Relaxed structures: LiHSe

In LiHSe, one Se atom in 24 was replaced by S, Cl or As. All runs used one cell of 72 atoms, in which the atoms and the lattice relaxed.

LiHSe (Cc), relaxed in r2SCAN+rVV10:
{"group": "Cc", "cell": {"a": 5.823, "b": 5.809, "c": 6.331, "beta": 94.11}, "sites": [["H", "4a", 0.0613, 0.4344, 0.6959], ["Li", "4a", 0.002, 0.0212, 0.0007], ["Se", "4a", 0.2395, 0.2607, 0.75]]}

S substituting for Se in LiHSe (Cc), 1 in 24, relaxed in HSE06:
72
Lattice="3.2943 8.7928 -6.367 3.3285 -8.7894 -6.3446 -11.7061 0.0229 -0.0639" pbc="T T T"
H -1.905 0.442 -11.523
H 3.992 0.372 -11.45
Se -3.755 -1.488 -11.185
Se -0.861 1.413 -11.172
Se 2.057 -1.524 -11.148
Se 4.995 1.402 -11.15
Li 3.509 -3.025 -9.557
Li -2.264 -2.928 -9.553
Li -5.266 -0.068 -9.611
Li 3.473 2.812 -9.57
Li -2.345 2.858 -9.596
Li 0.5 -0.157 -9.548
H -4.946 -3.268 -8.285
H 0.818 2.515 -8.263
H -4.991 2.557 -8.294
H -2.072 5.495 -8.284
H 0.858 -3.306 -8.206
H -2.007 -0.434 -8.211
H 3.79 -0.383 -8.237
H 3.761 5.458 -8.242
Se -3.919 -4.28 -8.008
Se 1.883 -4.325 -7.963
Se -6.896 -1.38 -8.031
S -1.064 -1.369 -7.999
Se -3.968 1.545 -8.009
Se 1.837 1.495 -7.988
Se -6.925 4.462 -8.034
Se -1.051 4.48 -7.997
Li -8.349 -8.662 -6.425
Li -2.513 -8.684 -6.385
Li 0.407 -5.77 -6.38
Li -5.409 -5.715 -6.412
Li -8.372 -2.809 -6.431
Li -2.439 -2.754 -6.435
Li 0.329 0.027 -6.435
Li -5.459 0.116 -6.422
Li -2.54 3.049 -6.406
Li 3.292 3 -6.386
Li -5.474 5.965 -6.428
Li 0.394 5.977 -6.391
H -5.132 -2.539 -5.17
H -2.256 6.236 -5.157
H -8.076 -5.454 -5.145
H -2.275 -5.424 -5.137
H 0.662 -2.564 -5.065
H -8.131 0.41 -5.108
H -2.293 0.405 -5.072
H 0.661 3.319 -5.07
H -5.212 3.37 -5.06
H -8.092 6.266 -5.092
Se -7.073 -4.429 -4.833
Se -1.23 -4.446 -4.812
Se -4.142 -1.508 -4.839
Se 1.675 -1.535 -4.804
Se -7.098 1.418 -4.845
Se -1.246 1.404 -4.828
Se 1.68 4.34 -4.799
Se -4.163 4.367 -4.814
Li -8.59 -3.014 -3.254
Li -8.557 2.883 -3.257
Li -2.714 -3.011 -3.225
Li -5.656 -0.096 -3.246
Li 0.211 -0.078 -3.215
Li -2.724 2.846 -3.226
H -8.308 -0.375 -1.932
H -2.437 -0.371 -1.895
H -5.383 2.545 -1.928
H 0.49 2.561 -1.881
Se -7.289 -1.394 -1.655
Se -10.192 1.569 -1.673
Se -1.416 -1.389 -1.623
Se -4.361 1.529 -1.649

S substituting for Se in LiHSe (Cc), 1 in 24, relaxed in PBEsol:
72
Lattice="3.3311 8.6004 -6.378 3.3699 -8.5988 -6.3557 -11.4983 0.0261 0.1169" pbc="T T T"
H 4.087 0.344 -11.513
H -1.708 0.419 -11.495
Se 2.201 -1.489 -11.07
Se 5.087 1.372 -11.116
Se -3.507 -1.45 -11.022
Se -0.666 1.383 -11.05
Li 3.599 -3.011 -9.511
Li 0.641 -0.205 -9.459
Li -2.154 2.748 -9.459
Li 3.559 2.697 -9.524
Li -2.075 -2.913 -9.418
Li -5.019 -0.115 -9.428
H 3.837 -0.358 -8.326
H -4.792 2.52 -8.255
H 0.917 2.474 -8.303
H -1.925 5.391 -8.281
H 3.806 5.351 -8.332
H -4.745 -3.182 -8.237
H 0.958 -3.222 -8.244
H -1.865 -0.401 -8.201
Se -3.716 -4.187 -7.856
Se 1.987 -4.237 -7.901
S -0.919 -1.337 -7.9
Se -3.77 1.516 -7.856
Se 1.935 1.457 -7.926
Se -0.901 4.384 -7.891
Se -6.641 -1.348 -7.835
Se -6.672 4.362 -7.839
Li 0.422 0.071 -6.361
Li 3.334 2.982 -6.355
Li -2.365 -8.444 -6.265
Li 0.505 -5.594 -6.302
Li -2.288 -2.641 -6.313
Li -5.262 0.17 -6.255
Li -2.393 3.039 -6.285
Li -5.277 5.886 -6.265
Li 0.487 5.902 -6.313
Li -8.096 -8.416 -6.214
Li -5.207 -5.538 -6.244
Li -8.118 -2.692 -6.219
H -2.151 6.084 -5.159
H -7.861 -5.348 -5.065
H -2.164 -5.319 -5.143
H -4.97 -2.493 -5.134
H 0.716 -2.532 -5.125
H -2.189 0.376 -5.087
H 0.715 3.231 -5.134
H -7.924 0.386 -5.037
H -5.055 3.28 -5.034
H -7.887 6.115 -5.018
Se 1.727 -1.502 -4.76
Se 1.733 4.248 -4.756
Se -6.86 -4.326 -4.655
Se -1.122 -4.345 -4.722
Se -3.98 -1.468 -4.707
Se -6.892 1.39 -4.662
Se -1.141 1.376 -4.743
Se -4.008 4.276 -4.68
Li 0.259 -0.124 -3.157
Li -8.385 -2.997 -3.062
Li -2.611 -2.992 -3.121
Li -5.501 -0.145 -3.099
Li -2.622 2.73 -3.125
Li -8.354 2.773 -3.062
H 0.496 2.521 -1.959
H -8.143 -0.35 -1.877
H -2.381 -0.346 -1.927
H -5.272 2.505 -1.917
Se -1.357 -1.357 -1.551
Se -7.125 -1.364 -1.494
Se -9.977 1.537 -1.466
Se -4.25 1.495 -1.531

S substituting for Se in LiHSe (Cc), 1 in 24, relaxed in r2SCAN:
72
Lattice="3.3109 8.7789 -6.3589 3.344 -8.7754 -6.337 -11.6991 0.0222 -0.0306" pbc="T T T"
H -1.868 0.447 -11.503
H 4.026 0.376 -11.445
Se -3.72 -1.484 -11.137
Se 2.089 -1.519 -11.116
Se -0.828 1.413 -11.131
Se 5.025 1.403 -11.125
Li -5.238 -0.079 -9.562
Li -2.32 2.843 -9.555
Li 3.53 -3.03 -9.533
Li -2.24 -2.934 -9.514
Li 0.525 -0.166 -9.517
Li 3.495 2.798 -9.546
H -4.918 -3.268 -8.266
H -4.961 2.545 -8.277
H 0.843 2.506 -8.259
H -2.045 5.481 -8.272
H 0.88 -3.304 -8.201
H -1.984 -0.434 -8.197
H 3.813 -0.387 -8.242
H 3.785 5.444 -8.247
Se -3.894 -4.276 -7.968
Se -6.868 -1.381 -7.982
S -1.042 -1.368 -7.966
Se -3.941 1.538 -7.967
Se 1.86 1.489 -7.963
Se -6.897 4.45 -7.985
Se -1.026 4.47 -7.965
Se 1.904 -4.32 -7.938
Li -2.497 -8.661 -6.353
Li -8.329 -8.639 -6.377
Li 0.422 -5.751 -6.355
Li -5.391 -5.697 -6.371
Li -8.352 -2.795 -6.382
Li -2.424 -2.741 -6.4
Li 0.344 0.038 -6.409
Li -5.441 0.125 -6.381
Li 3.305 3.005 -6.37
Li -2.523 3.054 -6.373
Li -5.456 5.964 -6.388
Li 0.409 5.978 -6.367
H -5.113 -2.531 -5.156
H -2.236 6.23 -5.152
H -8.054 -5.441 -5.124
H -2.257 -5.412 -5.132
H 0.68 -2.557 -5.07
H -8.109 0.413 -5.09
H -2.274 0.409 -5.068
H 0.678 3.319 -5.076
H -8.07 6.258 -5.071
H -5.193 3.369 -5.048
Se -7.054 -4.42 -4.792
Se -1.215 -4.437 -4.787
Se -4.126 -1.503 -4.806
Se 1.689 -1.529 -4.788
Se -7.079 1.418 -4.803
Se -1.229 1.406 -4.804
Se 1.694 4.336 -4.783
Se -4.146 4.363 -4.781
Li -8.579 -3.019 -3.213
Li -2.707 -3.016 -3.2
Li -5.646 -0.106 -3.213
Li 0.217 -0.087 -3.198
Li -2.716 2.831 -3.202
Li -8.547 2.868 -3.216
H -8.296 -0.38 -1.921
H -2.429 -0.376 -1.9
H -5.372 2.536 -1.925
H 0.496 2.553 -1.894
Se -7.279 -1.395 -1.622
Se -1.409 -1.39 -1.607
Se -4.353 1.523 -1.624
Se -10.181 1.563 -1.632

S substituting for Se in LiHSe (Cc), 1 in 24, relaxed in r2SCAN+rVV10:
72
Lattice="3.3187 8.703 -6.3217 3.3488 -8.6996 -6.3015 -11.6118 0.0202 0.0267" pbc="T T T"
H -1.802 0.434 -11.425
H 4.048 0.364 -11.394
Se -3.637 -1.476 -11.016
Se 2.128 -1.509 -11.021
Se -0.766 1.396 -11.023
Se 5.044 1.387 -11.044
Li 3.554 -3.021 -9.457
Li 3.52 2.756 -9.47
Li -2.172 -2.924 -9.41
Li 0.571 -0.182 -9.428
Li -5.146 -0.097 -9.442
Li -2.25 2.801 -9.45
H 0.905 -3.266 -8.159
H -4.847 -3.234 -8.204
H 3.82 -0.376 -8.223
H -4.887 2.528 -8.218
H 0.873 2.491 -8.223
H -1.995 5.441 -8.221
H 3.793 5.403 -8.226
H -1.936 -0.421 -8.144
Se 1.929 -4.278 -7.868
Se -3.825 -4.237 -7.871
Se -6.777 -1.367 -7.87
S -0.996 -1.352 -7.882
Se -3.871 1.527 -7.867
Se 1.886 1.479 -7.893
Se -6.804 4.412 -7.872
Se -0.978 4.435 -7.88
Li -2.445 -8.57 -6.276
Li -8.234 -8.549 -6.27
Li 0.452 -5.686 -6.291
Li -5.316 -5.632 -6.279
Li -8.254 -2.755 -6.274
Li -2.372 -2.702 -6.321
Li -5.366 0.14 -6.287
Li 0.376 0.053 -6.344
Li -2.469 3.045 -6.293
Li 3.316 2.995 -6.319
Li -5.38 5.926 -6.295
Li 0.442 5.944 -6.301
H -7.975 -5.403 -5.068
H -2.22 -5.376 -5.103
H -5.056 -2.519 -5.112
H 0.696 -2.545 -5.06
H 0.695 3.281 -5.066
H -2.197 6.168 -5.122
H -8.029 0.399 -5.038
H -2.236 0.396 -5.041
H -5.136 3.33 -5.007
H -7.988 6.191 -5.014
Se -6.977 -4.387 -4.705
Se -1.183 -4.403 -4.728
Se -4.071 -1.495 -4.733
Se 1.701 -1.519 -4.743
Se -7.003 1.4 -4.715
Se -1.195 1.391 -4.745
Se -4.092 4.32 -4.708
Se 1.707 4.295 -4.738
Li 0.236 -0.101 -3.158
Li -8.496 -3.011 -3.13
Li -2.667 -3.007 -3.146
Li -5.585 -0.124 -3.145
Li -8.464 2.825 -3.133
Li -2.675 2.79 -3.147
H -8.23 -0.37 -1.893
H -2.407 -0.365 -1.902
H -5.328 2.52 -1.913
H 0.495 2.54 -1.908
Se -7.216 -1.38 -1.559
Se -1.39 -1.375 -1.574
Se -4.311 1.513 -1.577
Se -10.097 1.553 -1.555

As substituting for Se in LiHSe (Cc), 1 in 24, spin-polarized, relaxed in HSE06:
72
Lattice="3.3444 8.871 -6.3592 3.2502 -8.805 -6.3159 -11.7583 -0.0609 -0.116" pbc="T T T"
H -1.904 0.388 -11.368
H 3.919 0.484 -11.338
Se -3.883 -1.54 -11.189
Se -0.91 1.449 -11.166
Se 2.007 -1.449 -11.131
Se 4.976 1.477 -11.118
Li -2.543 -3.1 -9.559
Li -5.345 -0.083 -9.613
Li -2.402 2.874 -9.587
Li 3.549 2.987 -9.559
Li 3.415 -2.957 -9.52
Li 0.612 0.081 -9.522
H -0.967 -1.535 -9.418
H -5.178 -3.407 -8.262
H -2.108 5.528 -8.267
H 3.739 -0.341 -8.168
H -5.032 2.519 -8.218
H 0.897 2.697 -8.22
H 3.81 5.6 -8.184
H 3.664 -6.252 -8.113
Se -6.917 4.523 -8.064
Se -4.156 -4.433 -8.026
Se 1.778 -4.278 -7.952
H 0.723 -3.241 -8.026
Se -6.987 -1.417 -8.045
Se -3.991 1.5 -8.034
Se 1.928 1.683 -7.977
Se -1.088 4.508 -7.999
As -1.072 -1.406 -7.892
Li -2.701 -2.97 -6.469
Li -5.489 0.071 -6.454
Li -8.392 3.081 -6.463
Li -5.466 6.001 -6.451
Li -2.62 -8.718 -6.395
Li -5.61 -5.867 -6.416
Li 0.343 -5.783 -6.383
Li 3.289 -2.825 -6.354
Li 0.476 0.23 -6.427
Li -2.568 3.031 -6.43
Li 0.368 6.014 -6.395
Li 3.225 -8.744 -6.33
H -8.139 0.377 -5.209
H -5.223 3.333 -5.155
H -8.152 6.251 -5.169
H -8.246 -5.492 -5.076
H -5.281 -2.553 -5.077
H 0.645 -2.485 -5.084
H -2.28 0.418 -5.123
H 0.644 3.389 -5.111
H -2.288 -5.531 -5.01
H -2.294 6.357 -5.039
Se -7.141 1.401 -4.88
Se -7.191 -4.498 -4.845
Se -1.3 -4.463 -4.819
Se -4.228 -1.558 -4.847
Se 1.664 -1.47 -4.792
Se -1.258 1.429 -4.828
Se -4.214 4.353 -4.848
Se 1.661 4.394 -4.78
Li -8.647 -3.015 -3.282
Li -5.695 -0.088 -3.266
Li -8.704 2.773 -3.309
Li -2.791 -3.041 -3.229
Li 0.144 -0.08 -3.207
Li -2.757 2.89 -3.241
H -8.353 -0.386 -1.926
H -2.503 -0.395 -1.884
H -5.398 2.556 -1.918
Se -7.331 -1.408 -1.678
Se -10.318 1.463 -1.71
Se -4.379 1.53 -1.668
Se -1.485 -1.421 -1.63

As substituting for Se in LiHSe (Cc), 1 in 24, spin-polarized, relaxed in PBEsol (doubtful: this method may have relaxed the cell to another structure than the given one):
72
Lattice="3.3848 8.6785 -6.3885 3.2842 -8.5864 -6.3094 -11.5392 -0.0642 0.0677" pbc="T T T"
H 4.002 0.496 -11.469
H -1.687 0.353 -11.354
Se 2.17 -1.372 -11.103
Se 5.066 1.469 -11.104
Se -3.612 -1.482 -10.966
Se -0.711 1.417 -10.999
Li 3.463 -2.894 -9.473
Li -2.239 2.781 -9.464
Li 3.644 2.868 -9.499
Li -2.316 -3.11 -9.41
Li -5.13 -0.112 -9.426
Li 0.808 0.015 -9.427
H -0.796 -1.552 -9.348
H 3.765 -0.283 -8.268
H 0.984 2.662 -8.259
H -1.959 5.449 -8.279
H 3.846 5.508 -8.306
H -4.96 -3.288 -8.169
H -4.872 2.534 -8.184
H 3.658 -6.006 -8.067
Se 1.827 -4.115 -7.909
H 0.652 -2.947 -7.932
Se -3.833 1.509 -7.901
Se 2.022 1.661 -7.895
Se -6.662 4.442 -7.856
Se -0.943 4.422 -7.924
Se -3.941 -4.323 -7.85
As -0.636 -1.633 -7.809
Se -6.749 -1.361 -7.835
Li 0.597 0.229 -6.351
Li 0.48 5.924 -6.351
Li -2.473 -8.416 -6.264
Li 0.451 -5.563 -6.307
Li -2.48 -2.868 -6.343
Li 3.303 -2.695 -6.327
Li -5.307 0.158 -6.289
Li -2.426 3.029 -6.341
Li -5.258 5.945 -6.286
Li -8.255 -8.562 -6.202
Li -5.386 -5.688 -6.221
Li -8.136 3.085 -6.232
H -2.195 0.384 -5.166
H -5.05 3.233 -5.187
H 0.697 3.305 -5.169
H -5.086 -2.502 -5.121
H 0.701 -2.464 -5.063
H -7.923 0.356 -5.115
H -7.892 6.076 -5.064
H -2.178 6.221 -5.097
H -8.027 -5.363 -5.038
H -2.171 -5.438 -5.018
Se -4.045 -1.503 -4.756
Se -1.159 1.387 -4.801
Se -6.976 -4.376 -4.673
Se -1.19 -4.37 -4.69
Se 1.714 -1.435 -4.703
Se -6.938 1.382 -4.679
Se -4.056 4.248 -4.748
Se 1.699 4.313 -4.732
Li 0.169 -0.091 -3.15
Li -2.641 2.789 -3.165
Li -8.422 -3.005 -3.063
Li -2.703 -3.009 -3.131
Li -5.523 -0.143 -3.125
Li -8.519 2.671 -3.106
H -5.261 2.521 -1.957
H -8.186 -0.353 -1.891
H -2.436 -0.357 -1.893
Se -1.418 -1.391 -1.563
Se -4.251 1.5 -1.567
Se -7.162 -1.359 -1.506
Se -10.129 1.459 -1.49

As substituting for Se in LiHSe (Cc), 1 in 24, spin-polarized, relaxed in r2SCAN:
72
Lattice="3.3608 8.8529 -6.3554 3.2667 -8.7839 -6.3076 -11.7535 -0.0606 -0.0828" pbc="T T T"
H -1.867 0.392 -11.356
H 3.951 0.488 -11.338
Se -3.85 -1.533 -11.145
Se 2.036 -1.439 -11.103
Se -0.878 1.453 -11.131
Se 5.006 1.478 -11.095
Li -5.321 -0.094 -9.567
Li -2.378 2.86 -9.551
Li -2.516 -3.099 -9.521
Li 3.432 -2.955 -9.498
Li 0.633 0.075 -9.492
Li 3.572 2.972 -9.535
H -0.946 -1.534 -9.403
H -2.081 5.516 -8.262
H -5.147 -3.399 -8.241
H 3.764 -0.338 -8.175
H -5.002 2.507 -8.205
H 0.924 2.693 -8.218
H 3.836 5.587 -8.192
H 3.685 -6.236 -8.116
Se -4.129 -4.424 -7.984
H 0.734 -3.222 -8.009
Se -6.963 -1.414 -7.996
Se -3.962 1.49 -7.997
Se 1.95 1.679 -7.952
Se -6.889 4.512 -8.017
Se -1.066 4.498 -7.971
Se 1.793 -4.261 -7.929
As -1.039 -1.409 -7.878
Li -2.604 -8.685 -6.363
Li -5.594 -5.842 -6.376
Li 0.361 -5.76 -6.357
Li -2.675 -2.95 -6.438
Li -5.473 0.082 -6.414
Li 0.486 0.234 -6.406
Li -2.554 3.035 -6.401
Li -8.373 3.087 -6.414
Li -5.446 5.999 -6.414
Li 0.38 6.011 -6.374
Li 3.239 -8.714 -6.312
Li 3.3 -2.808 -6.339
H -8.115 0.378 -5.189
H -5.202 3.328 -5.152
H -8.128 6.237 -5.16
H -8.227 -5.475 -5.057
H -5.257 -2.546 -5.072
H 0.663 -2.482 -5.086
H -2.267 0.42 -5.116
H 0.661 3.386 -5.12
H -2.266 -5.516 -5.009
H -2.28 6.348 -5.036
Se -7.175 -4.484 -4.803
Se -1.283 -4.449 -4.792
Se -4.209 -1.551 -4.816
Se 1.674 -1.465 -4.776
Se -7.124 1.402 -4.839
Se -1.246 1.426 -4.806
Se -4.199 4.346 -4.818
Se 1.672 4.389 -4.764
Li -8.697 2.758 -3.269
Li -8.638 -3.016 -3.241
Li -2.785 -3.044 -3.203
Li -5.686 -0.096 -3.234
Li 0.146 -0.089 -3.191
Li -2.749 2.876 -3.218
H -8.341 -0.385 -1.916
H -2.493 -0.395 -1.889
H -5.383 2.551 -1.917
Se -10.312 1.46 -1.669
Se -7.322 -1.405 -1.645
Se -1.48 -1.42 -1.612
Se -4.37 1.525 -1.644

As substituting for Se in LiHSe (Cc), 1 in 24, spin-polarized, relaxed in r2SCAN+rVV10:
72
Lattice="3.3668 8.783 -6.3204 3.2727 -8.7124 -6.2698 -11.6569 -0.0605 -0.0208" pbc="T T T"
H -1.796 0.383 -11.28
H 3.97 0.478 -11.294
Se -3.76 -1.524 -11.017
Se 2.077 -1.428 -11.004
Se -0.809 1.441 -11.022
Se 5.024 1.462 -11.01
Li 3.597 2.933 -9.458
Li -2.441 -3.086 -9.411
Li 3.456 -2.947 -9.419
Li -5.222 -0.114 -9.442
Li 0.682 0.063 -9.399
Li -2.302 2.819 -9.443
H -0.885 -1.534 -9.324
H -5.068 -3.365 -8.173
H 3.769 -0.329 -8.155
H 0.952 2.68 -8.183
H -2.031 5.478 -8.21
H 3.841 5.549 -8.176
H -4.923 2.491 -8.141
H 0.759 -3.183 -7.95
Se -4.051 -4.385 -7.881
Se 1.82 -4.222 -7.855
Se -6.863 -1.399 -7.876
Se -3.884 1.479 -7.897
Se 1.979 1.674 -7.879
Se -6.788 4.481 -7.9
Se -1.016 4.467 -7.883
As -0.996 -1.38 -7.802
Li -2.612 -2.903 -6.358
Li -2.542 -8.596 -6.281
Li 3.249 -8.627 -6.258
Li -5.51 -5.775 -6.277
Li 0.4 -5.698 -6.287
Li -8.342 -2.83 -6.305
Li -5.389 0.101 -6.316
Li 0.52 0.251 -6.339
Li -2.497 3.028 -6.319
Li -8.265 3.085 -6.298
Li -5.361 5.971 -6.317
Li 0.415 5.982 -6.307
H 0.678 -2.469 -5.075
H -8.026 0.37 -5.133
H -2.234 0.41 -5.084
H -5.139 3.299 -5.11
H 0.673 3.355 -5.107
H -8.04 6.18 -5.105
H -2.224 -5.477 -4.996
H -8.139 -5.436 -5
H -5.193 -2.532 -5.034
H -2.244 6.292 -5.013
Se -7.089 -4.452 -4.708
Se -1.243 -4.414 -4.733
Se -4.148 -1.542 -4.74
Se 1.687 -1.456 -4.733
Se -7.038 1.389 -4.748
Se -1.21 1.409 -4.746
Se -4.138 4.309 -4.741
Se 1.682 4.35 -4.717
Li -8.546 -3.007 -3.153
Li -5.617 -0.113 -3.162
Li -8.605 2.717 -3.182
Li -2.703 2.837 -3.162
Li -2.742 -3.04 -3.146
Li 0.166 -0.108 -3.15
H -8.27 -0.375 -1.888
H -2.47 -0.389 -1.894
H -5.331 2.537 -1.907
H 0.415 2.534 -1.829
Se -7.252 -1.389 -1.581
Se -1.459 -1.407 -1.577
Se -10.219 1.451 -1.586
Se -4.321 1.516 -1.594
